Relaxed structures: Cu2SiS3

The amount of Co in Cu2SiS3 was varied, by putting it in place of one Si atom in cells of 36 and 24 atoms. In each cell the atoms and the lattice relaxed.

Co substituting for Si in Cu2SiS3 (Cmc21), 16.7% Co, spin-polarized, relaxed in r2SCAN:
36
Lattice="5.4463 -3.1713 -6.0644 -5.4463 -3.1713 -6.0644 0 6.3488 -6.0677" pbc="T T T"
S -1.801 1.091 -15.967
S 1.801 1.091 -15.967
S 0 -4.127 -13.076
S 0 2.19 -13.035
S -1.768 -1.094 -12.917
S 1.768 -1.094 -12.917
S -3.677 2.055 -12.911
S 3.677 2.055 -12.911
Si 0 -2.044 -12.255
Cu -1.755 1.052 -12.106
Cu 1.755 1.052 -12.106
S 0 -2.152 -10.096
S 0 4.165 -10.042
S -3.685 -2.055 -9.855
S 3.685 -2.055 -9.855
S -1.757 1.11 -9.848
S 1.757 1.11 -9.848
Co 0 -4.244 -9.259
Si 0 2.112 -9.267
Cu -1.74 -1.052 -9.111
Cu 1.74 -1.052 -9.111
Cu -3.645 2.176 -9.114
Cu 3.645 2.176 -9.114
S 0 2.197 -7.013
S -1.743 -1.113 -6.837
S 1.743 -1.113 -6.837
Si 0 -2.16 -6.239
Si 0 4.258 -6.246
Cu -3.647 -2.138 -6.051
Cu 3.647 -2.138 -6.051
Cu -1.767 1.041 -6.06
Cu 1.767 1.041 -6.06
S 0 4.165 -3.988
Si 0 2.103 -3.185
Cu -1.803 -1.075 -3.055
Cu 1.803 -1.075 -3.055

Co substituting for Si in Cu2SiS3 (Cmc21), 16.7% Co, spin-polarized, relaxed in PBEsol:
36
Lattice="5.3863 -3.1395 -6.0199 -5.3863 -3.1395 -6.0199 0 6.2826 -6.0218" pbc="T T T"
S 0 -2.136 -15.981
S -1.727 1.086 -15.848
S 1.727 1.086 -15.848
S 0 -4.12 -12.961
S 0 2.139 -12.982
S -1.766 -1.07 -12.827
S 1.766 -1.07 -12.827
S -3.605 2.047 -12.824
S 3.605 2.047 -12.824
Si 0 -2.033 -12.161
Cu -1.715 1.046 -12.015
Cu 1.715 1.046 -12.015
S 0 -2.159 -9.981
S 0 4.148 -9.956
S -3.615 -2.058 -9.787
S 3.615 -2.058 -9.787
S -1.764 1.086 -9.787
S 1.764 1.086 -9.787
Co 0 -4.174 -9.169
Si 0 2.087 -9.194
Cu -3.612 2.149 -9.05
Cu 3.612 2.149 -9.05
Cu -1.71 -1.043 -9.041
Cu 1.71 -1.043 -9.041
S 0 2.155 -6.945
S -1.745 -1.083 -6.791
S 1.745 -1.083 -6.791
Si 0 -2.139 -6.199
Si 0 4.224 -6.199
Cu -3.606 -2.112 -6.011
Cu 3.606 -2.112 -6.011
Cu -1.745 1.044 -6.01
Cu 1.745 1.044 -6.01
Si 0 2.065 -3.159
Cu -1.801 -1.087 -3.038
Cu 1.801 -1.087 -3.038

Co substituting for Si in Cu2SiS3 (Cmc21), 16.7% Co, spin-polarized, relaxed in r2SCAN+rVV10:
36
Lattice="5.421 -3.1561 -6.0472 -5.421 -3.1561 -6.0472 0 6.3206 -6.0516" pbc="T T T"
S -1.796 1.088 -15.924
S 1.796 1.088 -15.924
S 0 -4.112 -13.038
S 0 2.175 -13.004
S -1.765 -1.086 -12.883
S 1.765 -1.086 -12.883
S -3.653 2.05 -12.878
S 3.653 2.05 -12.878
Si 0 -2.034 -12.22
Cu -1.745 1.048 -12.07
Cu 1.745 1.048 -12.07
S 0 -2.142 -10.064
S 0 4.152 -10.015
S -3.662 -2.047 -9.83
S 3.662 -2.047 -9.83
S -1.755 1.103 -9.824
S 1.755 1.103 -9.824
Co 0 -4.227 -9.232
Si 0 2.103 -9.242
Cu -1.731 -1.047 -9.082
Cu 1.731 -1.047 -9.082
Cu -3.632 2.165 -9.087
Cu 3.632 2.165 -9.087
S 0 2.185 -6.993
S -1.74 -1.105 -6.819
S 1.74 -1.105 -6.819
Si 0 -2.15 -6.222
Si 0 4.242 -6.229
Cu -3.636 -2.125 -6.035
Cu 3.636 -2.125 -6.035
Cu -1.756 1.039 -6.042
Cu 1.756 1.039 -6.042
S 0 4.153 -3.976
Si 0 2.094 -3.175
Cu -1.789 -1.068 -3.045
Cu 1.789 -1.068 -3.045

Co substituting for Si in Cu2SiS3 (Cmc21), 25% Co, spin-polarized, relaxed in r2SCAN:
24
Lattice="0 -6.3437 -0.0006 -5.4381 3.1712 -6.0749 5.4381 3.1712 -6.0749" pbc="T T T"
S 0 4.21 -10.103
S -1.791 1.088 -9.926
S 1.791 1.088 -9.926
Co 0 2.119 -9.272
Cu -1.774 -1.005 -9.15
Cu 1.774 -1.005 -9.15
S 0 2.197 -6.981
S -1.737 -1.09 -6.859
S 1.737 -1.09 -6.859
S -3.663 2.053 -6.87
S 3.663 2.053 -6.87
Si 0 -2.147 -6.253
Cu -3.616 -2.143 -6.064
Cu 3.616 -2.143 -6.064
Cu -1.741 1.057 -6.038
Cu 1.741 1.057 -6.038
S 0 -2.197 -3.985
S -1.757 1.089 -3.776
S 1.757 1.089 -3.776
Si 0 -4.249 -3.176
Cu -1.804 -1.1 -3.056
Cu 1.804 -1.1 -3.056
S 0 -4.138 -0.936
Si 0 -2.052 -0.123

Co substituting for Si in Cu2SiS3 (Cmc21), 25% Co, spin-polarized, relaxed in PBEsol:
24
Lattice="0 -6.2668 0.0035 -5.3648 3.1367 -6.0329 5.3648 3.1367 -6.0329" pbc="T T T"
S 0 4.144 -9.997
S -1.692 1.091 -9.86
S 1.692 1.091 -9.86
Co 0 2.14 -9.183
Cu -1.732 -0.985 -9.077
Cu 1.732 -0.985 -9.077
S 0 2.146 -6.98
S -1.737 -1.057 -6.813
S 1.737 -1.057 -6.813
S -3.581 2.041 -6.827
S 3.581 2.041 -6.827
Si 0 -2.122 -6.208
Cu -3.578 -2.107 -6.027
Cu 3.578 -2.107 -6.027
Cu -1.693 1.054 -5.984
Cu 1.693 1.054 -5.984
S 0 -2.142 -3.939
S -1.766 1.066 -3.756
S 1.766 1.066 -3.756
Si 0 -4.204 -3.147
Cu -1.808 -1.105 -3.04
Cu 1.808 -1.105 -3.04
S 0 -4.117 -0.911
Si 0 -2.03 -0.124

Co substituting for Si in Cu2SiS3 (Cmc21), 25% Co, spin-polarized, relaxed in r2SCAN+rVV10:
24
Lattice="0 -6.315 -0.0011 -5.4106 3.1563 -6.058 5.4106 3.1563 -6.058" pbc="T T T"
S 0 4.191 -10.072
S -1.779 1.08 -9.902
S 1.779 1.08 -9.902
Co 0 2.112 -9.243
Cu -1.762 -1.003 -9.12
Cu 1.762 -1.003 -9.12
S 0 2.182 -6.966
S -3.637 2.046 -6.854
S 3.637 2.046 -6.854
S -1.734 -1.082 -6.842
S 1.734 -1.082 -6.842
Si 0 -2.137 -6.236
Cu -3.604 -2.132 -6.051
Cu 3.604 -2.132 -6.051
Cu -1.73 1.052 -6.017
Cu 1.73 1.052 -6.017
S 0 -2.182 -3.974
S -1.755 1.08 -3.767
S 1.755 1.08 -3.767
Si 0 -4.231 -3.166
Cu -1.794 -1.096 -3.047
Cu 1.794 -1.096 -3.047
S 0 -4.124 -0.932
Si 0 -2.042 -0.123
